Relaxed structures: Mg3P2

Biaxial strain was applied to Mg3P2 in the (111) plane. Positive strain is tensile. The atoms and the rest of the lattice relaxed, so that the only stress is the imposed one.

Mg3P2 (Pn-3m), -1.5% biaxial strain in the (111) plane, relaxed in PBE (VASP):
{"group": "R-3m", "cell": {"a": 8.386, "c": 10.516}, "sites": [["Mg", "18h", 0.0014, 0.5007, 0.7517], ["P", "3a", 0, 0, 0], ["P", "9e", 0, 0.5, 0]]}

Mg3P2 (Pn-3m), -0.75% biaxial strain in the (111) plane, relaxed in PBE (VASP):
{"group": "R-3m", "cell": {"a": 8.45, "c": 10.472}, "sites": [["Mg", "18h", 0.0007, 0.5004, 0.7509], ["P", "3a", 0, 0, 0], ["P", "9e", 0, 0.5, 0]]}

Mg3P2 (Pn-3m), +0.75% biaxial strain in the (111) plane, relaxed in PBE (VASP):
{"group": "R-3m", "cell": {"a": 8.578, "c": 10.383}, "sites": [["Mg", "18h", 0.0007, 0.5004, 0.7509], ["P", "3b", 0, 0, 0.5], ["P", "9d", 0, 0.5, 0.5]]}

Mg3P2 (Pn-3m), +1.5% biaxial strain in the (111) plane, relaxed in PBE (VASP):
{"group": "R-3m", "cell": {"a": 8.642, "c": 10.339}, "sites": [["Mg", "18h", 0.0015, 0.5007, 0.7518], ["P", "3b", 0, 0, 0.5], ["P", "9d", 0, 0.5, 0.5]]}

Mg3P2 (Pn-3m), +1.5% biaxial strain in the (111) plane, relaxed in r2SCAN (VASP):
{"group": "R-3m", "cell": {"a": 8.586, "c": 10.277}, "sites": [["Mg", "18h", 0.0015, 0.5007, 0.7517], ["P", "3b", 0, 0, 0.5], ["P", "9d", 0, 0.5, 0.5]]}

Mg3P2 (Pn-3m), +1.5% biaxial strain in the (111) plane, other dimensions held, relaxed in PBE (VASP):
{"group": "R-3m", "cell": {"a": 8.642, "c": 10.428}, "sites": [["Mg", "18h", 0.0009, 0.5004, 0.751], ["P", "3b", 0, 0, 0.5], ["P", "9d", 0, 0.5, 0.5]]}
